Relaxed structures: MgO

One point defect at a time was put into MgO: O vacancy; O interstitial; H interstitial. The perfect cell has 54 atoms. Its lattice was held, and the atoms relaxed.

A neutral O vacancy in MgO (Fm-3m), 54-atom cell, relaxed in PBEsol (VASP):
{"group": "Fm-3m", "cell": {"a": 12.629}, "sites": [["Mg", "4a", 0, 0, 0], ["Mg", "24e", 0, 0, 0.3324], ["Mg", "32f", 0.1666, 0.1666, 0.3334], ["Mg", "48h", 0, 0.1666, 0.1666], ["O", "24e", 0, 0, 0.1665], ["O", "32f", 0.1666, 0.1666, 0.1666], ["O", "48i", 0, 0.1671, 0.333]]}

A neutral O interstitial in MgO (Fm-3m), 54-atom cell, relaxed in PBEsol (VASP):
{"group": "R-3m", "cell": {"a": 8.93, "c": 21.875}, "sites": [["Mg", "3a", 0, 0, 0], ["Mg", "6c", 0, 0, 0.333], ["Mg", "18f", 0, 0.3345, 0], ["Mg", "18h", 0.0979, 0.5489, 0.2264], ["Mg", "18h", 0.1099, 0.5549, 0.8894], ["Mg", "18h", 0.1107, 0.5553, 0.5552], ["O", "6c", 0, 0, 0.1665], ["O", "6c", 0, 0, 0.4675], ["O", "18g", 0, 0.3318, 0.5], ["O", "18h", 0.1059, 0.5529, 0.0526], ["O", "18h", 0.1096, 0.2192, 0.055], ["O", "18h", 0.1097, 0.5548, 0.3896]]}

A neutral H interstitial in MgO (Fm-3m), 54-atom cell, spin-polarized, relaxed in PBEsol (VASP):
{"group": "F-43m", "cell": {"a": 12.629}, "sites": [["H", "4d", 0.25, 0.25, 0.75], ["Mg", "4a", 0, 0, 0], ["Mg", "16e", 0.1649, 0.1649, 0.6649], ["Mg", "16e", 0.1666, 0.1666, 0.3334], ["Mg", "24f", 0, 0, 0.3331], ["Mg", "48h", 0.0007, 0.1662, 0.1662], ["O", "4b", 0, 0, 0.5], ["O", "16e", 0.162, 0.162, 0.838], ["O", "16e", 0.1668, 0.1668, 0.1668], ["O", "24f", 0, 0, 0.1669], ["O", "48h", 0.0002, 0.1666, 0.3334]]}
